Computed properties of SrYbMg4Sb4 (P2/m)

The starting structure is that of YbMg2Bi2 (P-3m1), with Bi replaced by Sb and half of the Yb replaced by Sr in one ordered arrangement.

How was it computed?
We optimised the atoms and lattice with plane-wave PBEsol in our DFT code, keeping the symmetry. We then ran the hybrid HSE06 (VASP) on the result.

Computing times, on virtual CPUs of a shared Intel Xeon (Granite Rapids) server
Method | k-points | One run
PBEsol (our DFT code) | 3×5×3 | 44 s on 1 CPU
r2SCAN+rVV10 (VASP) | 3×5×3 | not given
HSE06 (VASP) | 2×3×2 | not given
One run is the wall time to compute the 10-atom cell from scratch, at fixed geometry with those k-points, plus any analysis of its bands, orbitals and charges, which differs between methods.

The HSE06 k-mesh misses a band edge, which was reached by a step of 0.56 eV along the PBEsol bands. PBEsol: Without U the 4f levels lie too near the Fermi level. HSE06: The 4f electrons are frozen in the core as in Yb2+, so there are no 4f levels or moments; an open 4f shell can settle in one of several states.

Where are the atoms?
The crystal is monoclinic (P2/m). Its primitive cell in JSON:
{"lattice_angstrom": [[7.5269, 0.0, -0.0067], [0.0, 4.6763, 0.0], [-0.0075, 0.0, 8.0539]], "species": ["Mg", "Mg", "Mg", "Mg", "Sr", "Sb", "Sb", "Sb", "Sb", "Yb"], "fractional": [[0.3629, 0.0, 0.3314], [0.6257, 0.5, 0.1668], [0.3743, 0.5, 0.8332], [0.6371, 0.0, 0.6686], [0.0, 0.5, 0.5], [0.7483, 0.0, 0.3275], [0.2392, 0.5, 0.1599], [0.7608, 0.5, 0.8401], [0.2517, 0.0, 0.6725], [0.0, 0.0, 0.0]]}

What is known of its stability?
At 0 K, PBEsol finds no imaginary vibration at the zone centre, though the machine-learned potential PET-OMat-S finds it unstable, with imaginary vibration in a supercell of 80 atoms (down to 51i cm⁻¹).

What does the calculation predict?
Band gap (eV): PBEsol gives 0.00, HSE06 gives 1.15
Formation energy (eV/atom): PBEsol gives −0.716
Volume per atom (Å³): PBEsol gives 28.35
Bulk modulus (GPa): PBEsol gives 42

It has no band gap in PBEsol. In VASP, PBEsol gives a band gap of 0.61 eV.